Relaxed structures: Ru2Co2CuAl3

Biaxial strain was applied to Ru2Co2CuAl3 in the (001) plane. Positive strain is tensile. Indices refer to the conventional cell of the ordered crystal (P2/m). The atoms and the rest of the lattice relaxed, so that the only stress is the imposed one.

Ru2Co2CuAl3 (P2/m), -1.5% biaxial strain in the (001) plane, relaxed in PBE (VASP):
{"group": "P2/m", "cell": {"a": 5.734, "b": 2.909, "c": 6.58, "beta": 115.37}, "sites": [["Al", "1d", 0.5, 0, 0], ["Al", "2m", 0.2384, 0, 0.5012], ["Co", "2n", 0.1227, 0.5, 0.7504], ["Cu", "1a", 0, 0, 0], ["Ru", "2n", 0.3711, 0.5, 0.2506]]}

Ru2Co2CuAl3 (P2/m), +1.5% biaxial strain in the (001) plane, relaxed in PBE (VASP):
{"group": "P2/m", "cell": {"a": 5.908, "b": 2.997, "c": 6.444, "beta": 116.86}, "sites": [["Al", "1d", 0.5, 0, 0], ["Al", "2m", 0.2363, 0, 0.4974], ["Co", "2n", 0.1254, 0.5, 0.7502], ["Cu", "1a", 0, 0, 0], ["Ru", "2n", 0.3714, 0.5, 0.2481]]}

Ru2Co2CuAl3 (P2/m), +3% biaxial strain in the (001) plane, relaxed in PBE (VASP):
{"group": "P2/m", "cell": {"a": 5.996, "b": 3.042, "c": 6.392, "beta": 117.56}, "sites": [["Al", "1d", 0.5, 0, 0], ["Al", "2m", 0.2348, 0, 0.4951], ["Co", "2n", 0.1272, 0.5, 0.7503], ["Cu", "1a", 0, 0, 0], ["Ru", "2n", 0.3721, 0.5, 0.2473]]}

Ru2Co2CuAl3 (P2/m), +3% biaxial strain in the (001) plane, other dimensions held, relaxed in PBE (VASP):
{"group": "P2/m", "cell": {"a": 5.996, "b": 3.042, "c": 6.544, "beta": 116.81}, "sites": [["Al", "1d", 0.5, 0, 0], ["Al", "2m", 0.238, 0, 0.4969], ["Co", "2n", 0.1251, 0.5, 0.7493], ["Cu", "1a", 0, 0, 0], ["Ru", "2n", 0.3716, 0.5, 0.2475]]}
